Relaxed structures: Au3Cu

Films of Au3Cu with (111) faces were cut to different thicknesses. Each has the bulk's composition, and bare surfaces. The in-plane lattice was held at the bulk's, and all atoms relaxed.

The (111) surface of Au3Cu (Pm-3m), 4.6 Å film, relaxed in PBEsol (Quantum ESPRESSO):
8
Lattice="5.6147 0 0 -2.8074 4.8625 0 0 0 15.2938" pbc="T T F"
Au 0 1.625 6.431
Au -1.4 4.05 6.431
Au 1.4 4.05 6.431
Cu 2.807 1.621 6.707
Cu 0 3.242 8.587
Au 1.408 0.813 8.863
Au 4.207 0.813 8.863
Au 2.807 3.237 8.863

The (111) surface of Au3Cu (Pm-3m), 6.9 Å film, relaxed in PBEsol (Quantum ESPRESSO):
12
Lattice="5.6147 0 0 -2.8074 4.8625 0 0 0 17.5876" pbc="T T F"
Au 0 1.643 6.471
Au -1.385 4.041 6.471
Au 1.385 4.041 6.471
Cu 2.807 1.621 6.624
Au 1.404 0.81 8.794
Au 4.211 0.81 8.794
Cu 0 3.242 8.794
Au 2.807 3.242 8.794
Cu 0 0 10.963
Au -1.385 2.442 11.117
Au 1.385 2.442 11.117
Au 0 4.841 11.117

The (111) surface of Au3Cu (Pm-3m), 9.2 Å film, relaxed in PBEsol (Quantum ESPRESSO):
16
Lattice="5.6147 0 0 -2.8074 4.8625 0 0 0 19.8813" pbc="T T F"
Au 0 1.642 6.476
Au -1.386 4.042 6.476
Au 1.386 4.042 6.476
Cu 2.807 1.621 6.635
Au 1.396 0.806 8.805
Au 4.219 0.806 8.805
Cu 0 3.242 8.788
Au 2.807 3.251 8.805
Cu 0 0 11.093
Au -1.396 2.436 11.077
Au 1.396 2.436 11.077
Au 0 4.853 11.077
Cu 2.807 1.621 13.246
Au 0 1.6 13.406
Au -1.422 4.063 13.406
Au 1.422 4.063 13.406
